Relaxed structures: Ti3AuC

In Ti3AuC, one C atom in 8 was replaced by B, O or Si. All runs used one cell of 40 atoms, in which the atoms and the lattice relaxed.

Ti3AuC (Pm-3m), relaxed in r2SCAN+rVV10:
{"group": "Pm-3m", "cell": {"a": 4.152}, "sites": [["Au", "1a", 0, 0, 0], ["C", "1b", 0.5, 0.5, 0.5], ["Ti", "3c", 0, 0.5, 0.5]]}

Ti3AuC (Pm-3m), relaxed in HSE06:
{"group": "Pm-3m", "cell": {"a": 4.146}, "sites": [["Au", "1a", 0, 0, 0], ["C", "1b", 0.5, 0.5, 0.5], ["Ti", "3c", 0, 0.5, 0.5]]}

Ti3AuC (Pm-3m), relaxed in HISS:
{"group": "Pm-3m", "cell": {"a": 4.131}, "sites": [["Au", "1a", 0, 0, 0], ["C", "1b", 0.5, 0.5, 0.5], ["Ti", "3c", 0, 0.5, 0.5]]}

B substituting for C in Ti3AuC (Pm-3m), 1 in 8, relaxed in r2SCAN:
{"group": "Pm-3m", "cell": {"a": 8.345}, "sites": [["Au", "8g", 0.2505, 0.2505, 0.2505], ["B", "1a", 0, 0, 0], ["C", "1b", 0.5, 0.5, 0.5], ["C", "3c", 0, 0.5, 0.5], ["C", "3d", 0, 0, 0.5], ["Ti", "6e", 0, 0, 0.2528], ["Ti", "6f", 0.2501, 0.5, 0.5], ["Ti", "12h", 0, 0.2504, 0.5]]}

B substituting for C in Ti3AuC (Pm-3m), 1 in 8, relaxed in PBEsol:
{"group": "Pm-3m", "cell": {"a": 8.289}, "sites": [["Au", "8g", 0.2504, 0.2504, 0.2504], ["B", "1a", 0, 0, 0], ["C", "1b", 0.5, 0.5, 0.5], ["C", "3c", 0, 0.5, 0.5], ["C", "3d", 0, 0, 0.5], ["Ti", "6e", 0, 0, 0.2532], ["Ti", "6f", 0.2501, 0.5, 0.5], ["Ti", "12h", 0, 0.2504, 0.5]]}

B substituting for C in Ti3AuC (Pm-3m), 1 in 8, relaxed in r2SCAN+rVV10:
{"group": "Pm-3m", "cell": {"a": 8.323}, "sites": [["Au", "8g", 0.2505, 0.2505, 0.2505], ["B", "1a", 0, 0, 0], ["C", "1b", 0.5, 0.5, 0.5], ["C", "3c", 0, 0.5, 0.5], ["C", "3d", 0, 0, 0.5], ["Ti", "6e", 0, 0, 0.2527], ["Ti", "6f", 0.2501, 0.5, 0.5], ["Ti", "12h", 0, 0.2503, 0.5]]}

B substituting for C in Ti3AuC (Pm-3m), 1 in 8, relaxed in HSE06:
{"group": "Pm-3m", "cell": {"a": 8.312}, "sites": [["Au", "8g", 0.2505, 0.2505, 0.2505], ["B", "1a", 0, 0, 0], ["C", "1b", 0.5, 0.5, 0.5], ["C", "3c", 0, 0.5, 0.5], ["C", "3d", 0, 0, 0.5], ["Ti", "6e", 0, 0, 0.2529], ["Ti", "6f", 0.2502, 0.5, 0.5], ["Ti", "12h", 0, 0.2504, 0.5]]}

B substituting for C in Ti3AuC (Pm-3m), 1 in 8, relaxed in HISS:
{"group": "Pm-3m", "cell": {"a": 8.282}, "sites": [["Au", "8g", 0.2505, 0.2505, 0.2505], ["B", "1a", 0, 0, 0], ["C", "1b", 0.5, 0.5, 0.5], ["C", "3c", 0, 0.5, 0.5], ["C", "3d", 0, 0, 0.5], ["Ti", "6e", 0, 0, 0.2528], ["Ti", "6f", 0.2502, 0.5, 0.5], ["Ti", "12h", 0, 0.2504, 0.5]]}

O substituting for C in Ti3AuC (Pm-3m), 1 in 8, relaxed in r2SCAN:
{"group": "Pm-3m", "cell": {"a": 8.313}, "sites": [["Au", "8g", 0.249, 0.249, 0.249], ["C", "1b", 0.5, 0.5, 0.5], ["C", "3c", 0, 0.5, 0.5], ["C", "3d", 0, 0, 0.5], ["O", "1a", 0, 0, 0], ["Ti", "6e", 0, 0, 0.253], ["Ti", "6f", 0.2502, 0.5, 0.5], ["Ti", "12h", 0, 0.2501, 0.5]]}

O substituting for C in Ti3AuC (Pm-3m), 1 in 8, relaxed in PBEsol:
{"group": "Pm-3m", "cell": {"a": 8.257}, "sites": [["Au", "8g", 0.2492, 0.2492, 0.2492], ["C", "1b", 0.5, 0.5, 0.5], ["C", "3c", 0, 0.5, 0.5], ["C", "3d", 0, 0, 0.5], ["O", "1a", 0, 0, 0], ["Ti", "6e", 0, 0, 0.2522], ["Ti", "6f", 0.2501, 0.5, 0.5], ["Ti", "12h", 0, 0.25, 0.5]]}

O substituting for C in Ti3AuC (Pm-3m), 1 in 8, relaxed in r2SCAN+rVV10:
{"group": "Pm-3m", "cell": {"a": 8.292}, "sites": [["Au", "8g", 0.2491, 0.2491, 0.2491], ["C", "1b", 0.5, 0.5, 0.5], ["C", "3c", 0, 0.5, 0.5], ["C", "3d", 0, 0, 0.5], ["O", "1a", 0, 0, 0], ["Ti", "6e", 0, 0, 0.2527], ["Ti", "6f", 0.2502, 0.5, 0.5], ["Ti", "12h", 0, 0.2501, 0.5]]}

O substituting for C in Ti3AuC (Pm-3m), 1 in 8, relaxed in HSE06:
{"group": "Pm-3m", "cell": {"a": 8.28}, "sites": [["Au", "8g", 0.249, 0.249, 0.249], ["C", "1b", 0.5, 0.5, 0.5], ["C", "3c", 0, 0.5, 0.5], ["C", "3d", 0, 0, 0.5], ["O", "1a", 0, 0, 0], ["Ti", "6e", 0, 0, 0.2537], ["Ti", "6f", 0.2502, 0.5, 0.5], ["Ti", "12h", 0, 0.25, 0.5]]}

O substituting for C in Ti3AuC (Pm-3m), 1 in 8, relaxed in HISS:
{"group": "Pm-3m", "cell": {"a": 8.251}, "sites": [["Au", "8g", 0.249, 0.249, 0.249], ["C", "1b", 0.5, 0.5, 0.5], ["C", "3c", 0, 0.5, 0.5], ["C", "3d", 0, 0, 0.5], ["O", "1a", 0, 0, 0], ["Ti", "6e", 0, 0, 0.2543], ["Ti", "6f", 0.2502, 0.5, 0.5], ["Ti", "12h", 0, 0.25, 0.5]]}

Si substituting for C in Ti3AuC (Pm-3m), 1 in 8, relaxed in r2SCAN:
40
Lattice="8.4212 -0.0156 -0.0163 -0.0156 8.4191 -0.0162 -0.0163 -0.0162 8.4201" pbc="T T T"
Ti 4.349 2.35 1.849
Ti 2.326 8.264 1.822
Ti 6.509 4.212 1.992
Ti 8.387 6.492 1.972
Si 2.095 2.099 2.093
C 6.306 2.091 2.085
C 2.087 6.308 2.085
C 6.298 6.301 2.077
Ti 4.209 6.109 2.182
Ti 6.086 8.389 2.162
Ti 8.262 1.832 2.321
Ti 1.848 4.353 2.348
Ti 6.11 2.193 4.206
Au 4.196 4.199 4.193
Au 8.349 4.208 4.223
Ti 6.386 6.203 4.185
Ti 2 6.515 4.207
Au 4.225 8.353 4.204
Au 8.374 8.357 4.227
Ti 2.341 1.846 4.347
Ti 8.386 2.165 6.087
Ti 2.187 4.212 6.101
Ti 6.392 -0.024 6.202
Ti 4.187 6.392 6.203
C 2.087 2.091 6.303
C 6.297 2.083 6.295
C 2.079 6.3 6.295
C 6.29 6.293 6.287
Ti 6.203 4.19 6.389
Ti 8.392 6.193 6.371
Ti 4.208 2.001 6.504
Ti 1.971 8.389 6.49
Ti 1.833 2.335 8.26
Au 4.205 4.228 8.347
Ti 6.485 1.973 8.384
Au 8.354 4.232 8.371
Ti 2.158 6.086 8.384
Ti 6.193 6.382 8.39
Au 4.23 8.377 8.352
Au 8.384 8.386 8.381

Si substituting for C in Ti3AuC (Pm-3m), 1 in 8, relaxed in PBEsol:
40
Lattice="8.3622 -0.0233 -0.0229 -0.0233 8.3631 -0.0234 -0.0229 -0.0234 8.365" pbc="T T T"
Ti 4.317 2.354 1.815
Ti 2.328 8.203 1.795
Ti 8.322 6.456 1.935
Ti 6.475 4.176 1.97
Si 2.077 2.081 2.076
C 6.258 2.07 2.065
C 2.065 6.263 2.064
C 6.246 6.251 2.053
Ti 6.017 8.326 2.136
Ti 4.17 6.046 2.171
Ti 8.198 1.785 2.314
Ti 1.802 4.322 2.334
Ti 6.344 6.147 4.146
Ti 6.05 2.175 4.17
Au 4.156 4.16 4.155
Au 8.28 4.168 4.189
Ti 1.968 6.47 4.171
Au 4.188 8.286 4.163
Au 8.307 8.286 4.191
Ti 2.339 1.818 4.318
Ti 8.322 2.153 6.027
Ti 2.182 4.175 6.053
Ti 4.145 6.359 6.143
Ti 6.362 -0.034 6.151
C 6.246 2.058 6.247
C 6.235 6.239 6.235
C 2.053 6.251 6.247
C 2.065 2.069 6.259
Ti 6.131 4.15 6.343
Ti 8.324 6.12 6.328
Ti 1.925 8.327 6.441
Ti 4.171 1.962 6.468
Ti 1.792 2.321 8.199
Au 8.336 -0.044 8.339
Ti 6.442 1.941 8.324
Au 4.162 4.193 8.28
Au 8.281 4.193 8.308
Ti 2.139 6.032 8.323
Ti 6.125 6.331 8.325
Au 4.189 8.31 8.282

Si substituting for C in Ti3AuC (Pm-3m), 1 in 8, relaxed in r2SCAN+rVV10:
40
Lattice="8.3978 -0.0183 -0.0171 -0.0183 8.3984 -0.018 -0.0171 -0.018 8.399" pbc="T T T"
Ti 4.335 2.346 1.837
Ti 2.324 8.245 1.821
Ti 6.492 4.199 1.989
Ti 8.362 6.477 1.96
Si 2.088 2.093 2.087
C 6.287 2.083 2.079
C 2.079 6.292 2.078
C 6.278 6.283 2.07
Ti 4.194 6.089 2.18
Ti 6.063 8.366 2.151
Ti 8.24 1.821 2.32
Ti 1.834 4.339 2.335
Ti 6.086 2.183 4.194
Au 4.183 4.186 4.182
Au 8.324 4.195 4.211
Ti 6.371 6.187 4.172
Ti 1.986 6.494 4.194
Au 4.21 8.328 4.19
Au 8.349 8.332 4.215
Ti 2.342 1.845 4.334
Ti 8.362 2.16 6.065
Ti 2.183 4.199 6.088
Ti 6.378 -0.027 6.187
Ti 4.172 6.377 6.181
C 2.08 2.084 6.287
C 6.279 2.075 6.278
C 2.071 6.283 6.278
C 6.269 6.274 6.269
Ti 6.179 4.176 6.369
Ti 8.367 6.17 6.358
Ti 4.195 1.989 6.492
Ti 1.958 8.367 6.468
Ti 1.817 2.322 8.24
Au 4.19 4.215 8.324
Au 8.329 4.219 8.349
Au 4.215 8.352 8.328
Ti 6.471 1.966 8.363
Ti 2.155 6.072 8.362
Ti 6.168 6.36 8.367
Au 8.356 8.361 8.357
